Relaxed structures: Sc2Rh4ZnGa

One point defect at a time was put into Sc2Rh4ZnGa: Ga vacancy; Sc-on-Ga antisite; Rh-on-Ga antisite. The perfect cell has 32 atoms. Its lattice was held, and the atoms relaxed.

Sc2Rh4ZnGa (P4/mmm), relaxed in r2SCAN+SOC:
{"group": "P4/mmm", "cell": {"a": 4.374, "c": 6.182}, "sites": [["Ga", "1c", 0.5, 0.5, 0], ["Rh", "4i", 0, 0.5, 0.2477], ["Sc", "1a", 0, 0, 0], ["Sc", "1d", 0.5, 0.5, 0.5], ["Zn", "1b", 0, 0, 0.5]]}

A neutral Ga vacancy in Sc2Rh4ZnGa (P4/mmm), 32-atom cell, relaxed in r2SCAN:
{"group": "I4/mmm", "cell": {"a": 8.749, "c": 12.364}, "sites": [["Ga", "2a", 0, 0, 0], ["Ga", "4c", 0, 0.5, 0], ["Rh", "16n", 0, 0.2477, 0.1228], ["Rh", "16n", 0, 0.2552, 0.3736], ["Sc", "4d", 0, 0.5, 0.25], ["Sc", "4e", 0, 0, 0.2541], ["Sc", "8h", 0.2461, 0.2461, 0.5], ["Zn", "8f", 0.25, 0.25, 0.25]]}

A neutral Ga vacancy in Sc2Rh4ZnGa (P4/mmm), 32-atom cell, relaxed in PBEsol:
{"group": "I4/mmm", "cell": {"a": 8.698, "c": 12.295}, "sites": [["Ga", "2a", 0, 0, 0], ["Ga", "4c", 0, 0.5, 0], ["Rh", "16n", 0, 0.248, 0.1229], ["Rh", "16n", 0, 0.2542, 0.3741], ["Sc", "4d", 0, 0.5, 0.25], ["Sc", "4e", 0, 0, 0.2539], ["Sc", "8h", 0.2461, 0.2461, 0.5], ["Zn", "8f", 0.25, 0.25, 0.25]]}

A neutral Sc-on-Ga antisite in Sc2Rh4ZnGa (P4/mmm), 32-atom cell, relaxed in r2SCAN:
{"group": "I4/mmm", "cell": {"a": 8.749, "c": 12.364}, "sites": [["Ga", "2a", 0, 0, 0], ["Ga", "4c", 0, 0.5, 0], ["Rh", "16n", 0, 0.2506, 0.1241], ["Rh", "16n", 0, 0.2523, 0.375], ["Sc", "2b", 0, 0, 0.5], ["Sc", "4d", 0, 0.5, 0.25], ["Sc", "4e", 0, 0, 0.2455], ["Sc", "8h", 0.2456, 0.2456, 0], ["Zn", "8f", 0.25, 0.25, 0.25]]}

A neutral Sc-on-Ga antisite in Sc2Rh4ZnGa (P4/mmm), 32-atom cell, relaxed in PBEsol:
{"group": "I4/mmm", "cell": {"a": 8.698, "c": 12.295}, "sites": [["Ga", "2a", 0, 0, 0], ["Ga", "4c", 0, 0.5, 0], ["Rh", "16n", 0, 0.2505, 0.1242], ["Rh", "16n", 0, 0.2521, 0.375], ["Sc", "2b", 0, 0, 0.5], ["Sc", "4d", 0, 0.5, 0.25], ["Sc", "4e", 0, 0, 0.2457], ["Sc", "8h", 0.2458, 0.2458, 0], ["Zn", "8f", 0.25, 0.25, 0.25]]}

A neutral Rh-on-Ga antisite in Sc2Rh4ZnGa (P4/mmm), 32-atom cell, relaxed in r2SCAN:
{"group": "I4/mmm", "cell": {"a": 8.749, "c": 12.364}, "sites": [["Ga", "2a", 0, 0, 0], ["Ga", "4c", 0, 0.5, 0], ["Rh", "2b", 0, 0, 0.5], ["Rh", "16n", 0, 0.2498, 0.1241], ["Rh", "16n", 0, 0.253, 0.3757], ["Sc", "4d", 0, 0.5, 0.25], ["Sc", "4e", 0, 0, 0.2517], ["Sc", "8h", 0.2496, 0.2496, 0.5], ["Zn", "8f", 0.25, 0.25, 0.25]]}

A neutral Rh-on-Ga antisite in Sc2Rh4ZnGa (P4/mmm), 32-atom cell, relaxed in PBEsol:
{"group": "I4/mmm", "cell": {"a": 8.698, "c": 12.295}, "sites": [["Ga", "2a", 0, 0, 0], ["Ga", "4c", 0, 0.5, 0], ["Rh", "2b", 0, 0, 0.5], ["Rh", "16n", 0, 0.25, 0.1243], ["Rh", "16n", 0, 0.2525, 0.3758], ["Sc", "4d", 0, 0.5, 0.25], ["Sc", "4e", 0, 0, 0.2515], ["Sc", "8h", 0.2498, 0.2498, 0.5], ["Zn", "8f", 0.25, 0.25, 0.25]]}

A neutral Rh-on-Ga antisite in Sc2Rh4ZnGa (P4/mmm), 32-atom cell, relaxed in r2SCAN+SOC:
{"group": "I4/mmm", "cell": {"a": 8.749, "c": 12.364}, "sites": [["Ga", "2a", 0, 0, 0], ["Ga", "4c", 0, 0.5, 0], ["Rh", "2b", 0, 0, 0.5], ["Rh", "16n", 0, 0.2499, 0.1241], ["Rh", "16n", 0, 0.2529, 0.3757], ["Sc", "4d", 0, 0.5, 0.25], ["Sc", "4e", 0, 0, 0.2516], ["Sc", "8h", 0.2497, 0.2497, 0.5], ["Zn", "8f", 0.25, 0.25, 0.25]]}
